Trigonal CeOS from first principles

The starting structure is that of CeO2 (Fm-3m), with 1/2 of the O replaced by S in one ordered arrangement.

The geometry is from PBE+D3(BJ) (our DFT code, 420 eV cutoff) under symmetry constraints. Single-point runs followed with the hybrid HSE06 (VASP).

Computing times, on virtual CPUs of a shared Intel Xeon (Granite Rapids) server
Method | k-points | One run
PBE+D3(BJ) (our DFT code) | 8×8×2 | 50 s on 1 CPU
HSE06 (VASP) | 4×4×1 | not given
HSEsol (our DFT code) | 4×4×1 | 77 s on 1 CPU
One run is the wall time to compute the 9-atom cell from scratch, at fixed geometry with those k-points, plus any analysis of its bands, orbitals and charges, which differs between methods.

The formation energy's elemental references include the S8 molecule.

{"space_group": "P3m1 (No. 156)", "abc_angstrom": [3.874, 3.874, 13.424], "angles": [90, 90, 120], "sites": [["O", "1b", 0.3333, 0.6667, 0.4454], ["O", "1c", 0.6667, 0.3333, 0.5666], ["O", "1b", 0.3333, 0.6667, 0.9228], ["S", "1c", 0.6667, 0.3333, 0.0851], ["S", "1a", 0, 0, 0.2756], ["S", "1a", 0, 0, 0.7349], ["Ce", "1a", 0, 0, 0.9657], ["Ce", "1c", 0.6667, 0.3333, 0.3864], ["Ce", "1b", 0.3333, 0.6667, 0.6174]]}

Band gap (eV): PBE+D3(BJ) gives 0.36, HSE06 gives 0.89
Formation energy (eV/atom): PBE+D3(BJ) gives −2.569
Volume per atom (Å³): PBE+D3(BJ) gives 19.39
Bulk modulus (GPa): PBE+D3(BJ) gives 62

In PBE+D3(BJ) the gap is nearly direct; the valence edge is mainly S p and Ce f; the conduction edge is mainly Ce f. Local-orbital PBE+D4 in the program CP2K disagrees on the band gap, giving 0.02 eV. PBE in the program GPAW has no result, as it didn't converge within the allowed steps. r2SCAN+D3(BJ) in the program GPAW has no result, as it didn't converge within the allowed steps.

At 0 K, PBE+D3(BJ) finds no imaginary vibration at the zone centre, though the machine-learned potential MACE-MPA-0+D3(BJ) finds it unstable against strain.